Relaxed structures: Sc2Au6In

Films of Sc2Au6In were cut with (010) or (100) faces. Each has the bulk's composition, and bare surfaces. Indices refer to the conventional cell of the ordered crystal (C2/m). The in-plane lattice was held at the bulk's, and all atoms relaxed.

Sc2Au6In (C2/m), relaxed in PBEsol (VASP):
{"group": "C2/m", "cell": {"a": 4.978, "b": 15.012, "c": 4.992, "beta": 119.25}, "sites": [["Au", "4i", 0.1661, 0.5, 0.828], ["Au", "8j", 0.161, 0.3293, 0.3252], ["In", "2c", 0, 0, 0.5], ["Sc", "4g", 0, 0.164, 0]]}

The (010) surface of Sc2Au6In (C2/m), 15.0 Å film, relaxed in r2SCAN (VASP):
18
Lattice="5.0446 -0.0038 0 -2.4613 4.3729 0 0 0 25.6302" pbc="T T F"
Au 1.265 0.739 6.414
Au 1.318 3.63 6.414
Sc -1.231 2.186 6.502
Au 3.783 0.739 8.994
In 1.292 2.185 9.034
Au -1.2 3.63 8.994
Sc -1.231 2.186 11.512
Au 1.244 0.702 11.607
Au 1.339 3.667 11.607
Au 2.57 1.481 14.023
Au 0.013 2.888 14.023
Sc 0 0 14.118
In 2.522 -0.002 16.596
Au 0.031 1.443 16.636
Au 2.552 2.926 16.636
Sc 0 0 19.128
Au 2.548 1.444 19.217
Au 0.035 2.925 19.217

The (010) surface of Sc2Au6In (C2/m), 15.0 Å film, relaxed in PBEsol (VASP):
18
Lattice="4.9923 0 0 -2.4325 4.343 0 0 0 25.6302" pbc="T T F"
Au 1.254 0.733 6.523
Au 1.306 3.61 6.523
Sc -1.216 2.171 6.563
Au 3.745 0.735 9.042
Au -1.185 3.608 9.042
In 1.28 2.172 9.086
Sc -1.216 2.171 11.523
Au 1.236 0.694 11.623
Au 1.324 3.649 11.623
Au 2.54 1.477 14.007
Au 0.02 2.866 14.007
Sc 0 0 14.107
In 2.496 0 16.544
Au 0.031 1.436 16.588
Au 2.529 2.907 16.588
Sc 0 0 19.067
Au 2.522 1.438 19.107
Au 0.038 2.905 19.107

The (100) surface of Sc2Au6In (C2/m), 8.7 Å film, relaxed in r2SCAN (VASP):
36
Lattice="15.2227 0 0 0 5.0446 0 0 0 20.9575" pbc="T T F"
Au 2.566 2.412 6.688
Au 12.657 2.412 6.688
Au 0 4.024 6.821
In 7.611 4.03 7.131
Sc 5.06 1.229 7.314
Sc 10.162 1.229 7.314
Au 0 1.558 7.846
Au 2.529 4.954 7.9
Au 12.693 4.954 7.9
Au 7.611 1.515 8.378
Au 5.019 3.743 8.539
Au 10.204 3.743 8.539
Sc 2.458 2.412 9.416
Sc 12.764 2.412 9.416
In 0 4.511 9.651
Au 4.99 1.265 10.056
Au 10.233 1.265 10.056
Au 7.611 4.131 10.1
Au 0 2.014 10.857
Au 2.622 4.88 10.901
Au 12.601 4.88 10.901
In 7.611 1.634 11.306
Sc 5.153 3.733 11.541
Sc 10.07 3.733 11.541
Au 2.593 2.402 12.419
Au 12.63 2.402 12.419
Au 0 4.63 12.579
Au 5.082 1.191 13.057
Au 10.141 1.191 13.057
Au 7.611 4.587 13.112
Sc 2.551 4.916 13.644
Sc 12.672 4.916 13.644
In 0 2.115 13.826
Au 7.611 2.121 14.137
Au 5.046 3.733 14.269
Au 10.177 3.733 14.269

The (100) surface of Sc2Au6In (C2/m), 8.7 Å film, relaxed in PBEsol (VASP):
36
Lattice="15.0115 0 0 0 4.9923 0 0 0 20.9575" pbc="T T F"
Au 2.5 2.468 6.798
Au 12.512 2.468 6.798
Au 0 4.024 6.911
In 7.506 4.087 7.073
Sc 4.975 1.181 7.261
Sc 10.037 1.181 7.261
Au 0 1.576 7.967
Au 2.495 4.971 7.999
Au 12.516 4.971 7.999
Au 7.506 1.604 8.327
Au 4.94 3.655 8.487
Au 10.072 3.655 8.487
Sc 2.43 2.428 9.497
Sc 12.582 2.428 9.497
In 0 4.437 9.72
Au 4.928 1.192 9.984
Au 10.083 1.192 9.984
Au 7.506 4.127 10.001
Au 0 1.955 10.956
Au 2.577 4.889 10.974
Au 12.434 4.889 10.974
In 7.506 1.644 11.237
Sc 5.076 3.653 11.46
Sc 9.935 3.653 11.46
Au 2.566 2.426 12.47
Au 12.446 2.426 12.47
Au 0 4.477 12.63
Au 5.01 1.11 12.959
Au 10.001 1.11 12.959
Au 7.506 4.505 12.99
Sc 2.531 4.9 13.697
Sc 12.48 4.9 13.697
In 0 1.994 13.884
Au 7.506 2.057 14.046
Au 5.006 3.613 14.159
Au 10.005 3.613 14.159
